Relaxed structures: Sc2SeTe2

In a sheet of Sc2SeTe2, every Sc atom was replaced by Ga or Bi. Each began in the structure of Sc2SeTe2, and the atoms and the in-plane lattice relaxed within its symmetry.

A sheet of Sc2SeTe2, relaxed in PBE (Quantum ESPRESSO):
5
Lattice="4.0141 0 0 -2.0071 3.4763 0 0 0 19.6705" pbc="T T F"
Te 2.007 1.159 6.496
Sc 0 0 8.124
Se 0 2.318 9.835
Sc 2.007 1.159 11.546
Te 0 0 13.175

A sheet of Ga2SeTe2, unstable to distortion according to a learned potential, relaxed in PBE (Quantum ESPRESSO):
5
Lattice="3.8934 0 0 -1.9467 3.3718 0 0 0 19.3797" pbc="T T F"
Te 1.947 1.124 6.422
Ga 0 0 7.983
Se 0 2.248 9.69
Ga 1.947 1.124 11.397
Te 0 0 12.957

A sheet of Ga2SeTe2, held on the lattice of Sc2SeTe2, relaxed in PBE (Quantum ESPRESSO):
5
Lattice="4.014 0 0 -2.007 3.4763 0 0 0 19.6705" pbc="T T F"
Te 2.007 1.159 6.643
Ga 0 0 8.113
Se 0 2.318 9.835
Ga 2.007 1.159 11.557
Te 0 0 13.028
